Computed properties of Sc3Ga4AlAs8 (Pm)

This crystal was built from In3Ga4AlN8 (Pm; itself made from GaN by substitution) by replacing N by As, then replacing In by Sc.

We optimised the atoms and lattice with plane-wave HSE06 in VASP, keeping the symmetry. For comparison we relaxed it with r2SCAN (VASP).

Computing times, on virtual CPUs of a shared AMD EPYC server
Method | k-points | One run
HSE06 (VASP) | 3×4×1 | 6.4 min on 16 CPUs
r2SCAN (VASP) | 4×7×2 | 4 min on 4 CPUs
SCAN (VASP) | 4×7×2 | 24 min on 1 CPU
mTASK (VASP) | 4×7×2 | 58 min on 1 CPU
M06-HF (VASP) | 2×4×1 | 16 min on 8 CPUs
G0W0@r2SCAN (VASP) | 2×4×1 | 21 min on 8 CPUs
evGW@r2SCAN (VASP) | 2×3×1 | 11 min on 16 CPUs
One run is the wall time to compute the 16-atom cell from scratch, at fixed geometry with those k-points, plus any analysis of its bands, orbitals and charges, which differs between methods. Semilocal runs correct the energies, forces and stresses of HSE06 (VASP) for a coarse k-mesh, and a single run's time leaves them out.

The HSE06 k-mesh is coarse, which can put its gap about 0.05 eV off.

Monoclinic, Pm (No. 6), with a = 6.821 Å, b = 4.101 Å, c = 14.368 Å, β = 90.1°
As 1a (0.108, 0, 0.8307), 1b (0.636, 1/2, 0.9146), 1b (0.133, 1/2, 0.5834), 1a (0.633, 0, 0.6580), 1a (0.110, 0, 0.3337), 1b (0.638, 1/2, 0.4278), 1b (0.109, 1/2, 0.0822), 1a (0.636, 0, 0.1710)
Al 1b (0.504, 1/2, 0.5840)
Ga 1b (0.996, 1/2, 0.9152), 1a (0.999, 0, 0.6627), 1b (0.000, 1/2, 0.4198), 1a (0.996, 0, 0.1670)
Sc 1a (0.499, 0, 0.8284), 1a (0.501, 0, 0.3389), 1b (0.501, 1/2, 0.0827)

Method | Band gap (eV) | Formation energy (eV/atom) | Volume per atom (Å³)
HSE06 | 1.44 | −0.654 | 25.12
r2SCAN | 1.10 | −0.646 | 25.06

In HSE06 the gap is direct; the valence edge is mainly As p; the conduction edge is mainly Ga s and As s. evGW@r2SCAN tends to overestimate gaps. The self-consistent evGW@r2SCAN in the program VASP gives a band gap of 1.63 eV. M06-HF typically makes a semiconductor's gap 4.5 eV too wide. The hybrid M06-HF in the program VASP disagrees on the band gap, giving 5.89 eV. LDA in the program GPAW disagrees on the band gap, giving 0.60 eV.

At 0 K, the machine-learned potential PET-OMat-S finds no imaginary vibration in a supercell of 64 atoms.